Crystal record: ZnIn2HfO6 (R-3)

ZnIn2HfO6 was derived from ZnIn2GeO6 (R-3; itself made from LaAlO3 by substitution) by replacing Ge by Hf.

Method
Structure relaxed by PBE in the program VASP. Also run on that structure: the hybrid HSE06@PBE (GPAW). Relaxed separately: the machine-learned potential SevenNet-l3i5.

Computing times, on virtual CPUs of a shared server
Method | k-points | One run
PBE (VASP) | 6×6×6 | not given
HSE06@PBE (GPAW) | 4×4×4 | 8 min on 6 CPUs
SevenNet-l3i5 | n/a | under 1 s on 1 CPU
One run is the wall time to compute the 10-atom cell from scratch, at fixed geometry with those k-points, plus any analysis of its bands, orbitals and charges, which differs between methods.

Structure
The crystal is trigonal (R-3). Its primitive cell in fractional coordinates:
a, b, c = 5.876, 5.876, 5.876 Å; α, β, γ = 55.8°, 55.8°, 55.8°
O 0.7811 0.1134 0.3733
O 0.3733 0.7811 0.1134
O 0.1134 0.3733 0.7811
O 0.2189 0.8866 0.6267
O 0.8866 0.6267 0.2189
O 0.6267 0.2189 0.8866
Zn 0.5 0.5 0.5
Hf 0 0 0
In 0.7926 0.7926 0.7926
In 0.2074 0.2074 0.2074

Hf has 6 O at 2.10 Å; Zn has 6 O at 2.18 Å; In has 6 O at 2.11 to 2.39 Å.

Properties
Property | Method and value
Band gap (eV) | PBE gives 2.08, HSE06@PBE gives 3.72
Formation energy (eV/atom) | PBE gives −2.020, SevenNet-l3i5 gives −2.015
Volume per atom (Å³) | PBE gives 12.94, SevenNet-l3i5 gives 12.98
Bulk modulus (GPa) | SevenNet-l3i5 gives 131
Harmonic-mean electron mass (m_e) | PBE gives 0.287

In PBE the gap is indirect; the valence edge is mainly O p; the conduction edge is mainly In s and O s.

Stability
At 0 K, SevenNet-l3i5 finds no imaginary vibration in a supercell of 80 atoms.